Relaxed structures: Ba2CuN2

Films of Ba2CuN2 with (100) faces were cut to different thicknesses. Each has the bulk's composition, and bare surfaces. Indices refer to the conventional cell of the ordered crystal (I4/mmm). The in-plane lattice was held at the bulk's, and all atoms relaxed.

The (100) surface of Ba2CuN2 (I4/mmm), 4.0 Å film, relaxed in r2SCAN:
10
Lattice="4.0525 0 0 0 13.0039 0 0 0 14.9973" pbc="T T F"
Ba 2.026 2.584 6.073
Ba 2.026 10.42 6.073
Cu 0 0 7.222
N 0 1.792 7.316
N 0 11.212 7.316
N 2.026 4.71 7.681
N 2.026 8.294 7.681
Cu 2.026 6.502 7.775
Ba 0 3.918 8.925
Ba 0 9.086 8.925

The (100) surface of Ba2CuN2 (I4/mmm), 4.0 Å film, relaxed in PBEsol:
10
Lattice="3.9948 0 0 0 12.9022 0 0 0 14.9973" pbc="T T F"
Ba 1.997 2.56 6.082
Ba 1.997 10.342 6.082
Cu 0 0 7.257
N 0 1.791 7.34
N 0 11.111 7.34
N 1.997 4.66 7.657
Cu 1.997 6.451 7.741
N 1.997 8.242 7.657
Ba 0 3.891 8.916
Ba 0 9.011 8.916

The (100) surface of Ba2CuN2 (I4/mmm), 4.0 Å film, relaxed in r2SCAN+SOC:
10
Lattice="4.0534 0 0 0 12.9888 0 0 0 14.9973" pbc="T T F"
Ba 2.027 2.584 6.071
Ba 2.027 10.405 6.071
Cu 0 0 7.222
N 0 1.792 7.313
N 0 11.197 7.313
N 2.027 4.703 7.684
N 2.027 8.286 7.684
Cu 2.027 6.494 7.775
Ba 0 3.911 8.926
Ba 0 9.078 8.926

The (100) surface of Ba2CuN2 (I4/mmm), 6.0 Å film, relaxed in r2SCAN:
15
Lattice="4.0525 0 0 0 13.0039 0 0 0 16.9946" pbc="T T F"
Cu 2.026 6.502 6.527
Ba 2.026 2.232 6.618
Ba 2.026 10.772 6.618
N 2.026 4.744 6.704
N 2.026 8.26 6.704
Cu 0 0 8.497
N 0 1.879 8.497
Ba 0 4.744 8.497
Ba 0 8.26 8.497
N 0 11.125 8.497
N 2.026 4.744 10.291
N 2.026 8.26 10.291
Ba 2.026 2.232 10.377
Ba 2.026 10.772 10.377
Cu 2.026 6.502 10.467

The (100) surface of Ba2CuN2 (I4/mmm), 6.0 Å film, relaxed in PBEsol:
15
Lattice="3.9948 0 0 0 12.9022 0 0 0 16.9946" pbc="T T F"
Ba 1.997 2.205 6.636
Cu 1.997 6.451 6.552
Ba 1.997 10.697 6.636
N 1.997 4.694 6.725
N 1.997 8.209 6.725
Cu 0 0 8.497
N 0 1.873 8.497
Ba 0 4.705 8.497
Ba 0 8.197 8.497
N 0 11.029 8.497
N 1.997 4.694 10.27
N 1.997 8.209 10.27
Ba 1.997 2.205 10.358
Cu 1.997 6.451 10.442
Ba 1.997 10.697 10.358

The (100) surface of Ba2CuN2 (I4/mmm), 6.0 Å film, relaxed in r2SCAN+SOC:
15
Lattice="4.0534 0 0 0 12.9888 0 0 0 16.9946" pbc="T T F"
Cu 2.027 6.494 6.526
Ba 2.027 2.227 6.618
Ba 2.027 10.762 6.618
N 2.027 4.737 6.705
N 2.027 8.252 6.705
Cu 0 0 8.497
N 0 1.879 8.497
Ba 0 4.738 8.497
Ba 0 8.251 8.497
N 0 11.11 8.497
N 2.027 4.737 10.29
N 2.027 8.252 10.29
Ba 2.027 2.227 10.377
Ba 2.027 10.762 10.377
Cu 2.027 6.494 10.469

The (100) surface of Ba2CuN2 (I4/mmm), 8.0 Å film, relaxed in r2SCAN:
20
Lattice="4.0525 0 0 0 13.0039 0 0 0 18.9919" pbc="T T F"
Ba 2.026 2.378 6.337
Ba 2.026 10.625 6.337
Cu 2.026 6.502 7.043
N 2.026 4.744 7.183
N 2.026 8.259 7.183
Cu 0 0 7.849
N 0 1.82 7.905
N 0 11.184 7.905
Ba 0 4.58 8.815
Ba 0 8.424 8.815
Ba 2.026 1.922 10.177
Ba 2.026 11.082 10.177
N 2.026 4.682 11.087
Cu 2.026 6.502 11.143
N 2.026 8.322 11.087
N 0 1.758 11.809
N 0 11.246 11.809
Cu 0 0 11.949
Ba 0 4.123 12.655
Ba 0 8.88 12.655

The (100) surface of Ba2CuN2 (I4/mmm), 8.0 Å film, relaxed in PBEsol:
20
Lattice="3.9948 0 0 0 12.9022 0 0 0 18.9919" pbc="T T F"
Ba 1.997 2.366 6.36
Ba 1.997 10.536 6.36
Cu 1.997 6.451 7.11
N 1.997 4.693 7.237
N 1.997 8.209 7.237
Cu 0 0 7.863
N 0 1.815 7.908
N 0 11.087 7.908
Ba 0 4.528 8.846
Ba 0 8.374 8.846
Ba 1.997 1.923 10.145
Ba 1.997 10.979 10.145
N 1.997 4.636 11.084
Cu 1.997 6.451 11.129
N 1.997 8.266 11.084
N 0 1.758 11.755
N 0 11.144 11.755
Cu 0 0 11.882
Ba 0 4.085 12.632
Ba 0 8.817 12.632

The (100) surface of Ba2CuN2 (I4/mmm), 8.0 Å film, relaxed in r2SCAN+SOC:
20
Lattice="4.0534 0 0 0 12.9888 0 0 0 18.9919" pbc="T T F"
Ba 2.027 2.374 6.337
Ba 2.027 10.615 6.337
Cu 2.027 6.494 7.037
N 2.027 4.737 7.179
N 2.027 8.252 7.179
Cu 0 0 7.852
N 0 1.82 7.908
N 0 11.169 7.908
Ba 0 4.575 8.813
Ba 0 8.414 8.813
Ba 2.027 1.919 10.179
Ba 2.027 11.07 10.179
N 2.027 4.675 11.083
Cu 2.027 6.494 11.14
N 2.027 8.314 11.083
N 0 1.757 11.813
N 0 11.232 11.813
Cu 0 0 11.955
Ba 0 4.121 12.655
Ba 0 8.868 12.655
